Crystal record: Pt3CoSi4 (Pm)

This crystal was derived from Pt3NiSi4 (Pm; itself made from PtSi by substitution) by replacing Ni by Co.

How was it computed?
PBE: plane-wave DFT (VASP), gave the structure
PET-OMat-S: machine-learned potential, relaxed for itself

Computing times, on virtual CPUs of a shared server
Method | k-points | One run
PBE (VASP) | 7×10×6 | 3.5 min on 1 CPU
PET-OMat-S | n/a | under 1 s on 1 CPU
One run is the wall time to compute the 8-atom cell from scratch, at fixed geometry with those k-points, plus any analysis of its bands, orbitals and charges, which differs between methods.

The density of states is a broadened average over interpolated bands, and can be 20% or more from the value at the Fermi level itself. The properties listed below are for a state with no moment on Co.

Where are the atoms?
{"space_group": "Pm (No. 6)", "abc_angstrom": [5.454, 3.539, 5.964], "angles": [90, 90.41, 90], "sites": [["Si", "1a", 0.6649, 0, 0.9339], ["Si", "1b", 0.3355, 0.5, 0.0971], ["Si", "1a", 0.1891, 0, 0.5732], ["Si", "1b", 0.8012, 0.5, 0.4046], ["Co", "1a", 0.5015, 0, 0.3005], ["Pt", "1b", 0.5004, 0.5, 0.6851], ["Pt", "1a", 0.0031, 0, 0.1991], ["Pt", "1b", 0.0043, 0.5, 0.8064]]}

What does the calculation predict?
Property | PBE | PET-OMat-S
Formation energy (eV/atom) | −0.659 | −0.644
Volume per atom (Å³) | 14.39 | 14.38
Bulk modulus (GPa) | n/a | 181
Density of states at E_F (states/eV per atom) | 0.29 | n/a

It has no band gap in PBE, and the states at the Fermi level are mainly Co d and Pt d.

What is known of its stability?
At 0 K, PET-OMat-S finds no imaginary vibration in a supercell of 64 atoms.